SrSbS4 (P-1)

SrSbS4 was derived from SrPS4 (P-1) by replacing P by Sb.

The geometry is from PBEsol (VASP, 520 eV cutoff) under symmetry constraints. Single-point runs followed with G0W0@r2SCAN (VASP). Values from the machine-learned potential MACE-MPA-0 follow a separate relaxation.

Computing times, on virtual CPUs of a shared Intel Xeon server
Method | k-points | One run
PBEsol (VASP) | 4×4×3 | not given
r2SCAN (GPAW) | 4×4×3 | 47 min on 8 CPUs
TASK (GPAW) | 4×4×3 | 4.4 min on 6 CPUs
DD-PBE0 (VASP) | 2×2×2 | not given
HSE06 (VASP) | 3×3×2 | not given
G0W0@r2SCAN (VASP) | 4×2×2 | not given
evGW0@r2SCAN (VASP) | 3×2×2 | not given
MACE-MPA-0 | n/a | under 1 s on 1 CPU
One run is the wall time to compute the 12-atom cell from scratch, at fixed geometry with those k-points, plus any analysis of its bands, orbitals and charges, which differs between methods. One run of DD-PBE0 (VASP) leaves out the run for its permittivity. Semilocal runs correct the energies, forces and stresses of HSE06 (VASP) for a coarse k-mesh, and a single run's time leaves them out.

An atom moved by 1.1 Å as the cell relaxed, so its bonds may not be those that it was built with. The cell's proportions changed by 68% as it relaxed. The G0W0@r2SCAN gap is rough, as its basis and k-mesh aren't fully converged. Spin-orbit coupling is left out of the properties listed below, though the crystal holds Sb. The formation energy's elemental references include the S8 molecule.

The crystal is triclinic (P-1). Its primitive cell in extended XYZ format, in Å:
12
Lattice="5.3027 1.1704 -0.081 3.6646 7.8424 0.5695 0.3114 1.8901 8.1133" pbc="T T T"
Sb 1.628 3.793 5.809
Sb 7.651 7.11 2.793
S 3.516 4.644 1.263
S 5.762 6.259 7.339
S 1.386 1.548 5.143
S 7.893 9.354 3.458
S 3.544 5.009 4.955
S 5.735 5.893 3.646
S 5.809 7.65 0.995
S 3.47 3.253 7.607
Sr 1.294 2.262 1.973
Sr 7.984 8.641 6.628

Property | Method and value
Band gap (eV) | PBEsol gives 0.66, G0W0@r2SCAN gives 1.81
Formation energy (eV/atom) | PBEsol gives −0.753, MACE-MPA-0 gives −0.725
Volume per atom (Å³) | PBEsol gives 24.73, MACE-MPA-0 gives 26.94
Bulk modulus (GPa) | MACE-MPA-0 gives 25

In PBEsol the gap is indirect; the valence edge is mainly S p; the conduction edge is mainly S p and Sb s. The self-consistent evGW0@r2SCAN in the program VASP gives a band gap of 2.00 eV.

At 0 K, MACE-MPA-0 finds no imaginary vibration in a supercell of 24 atoms.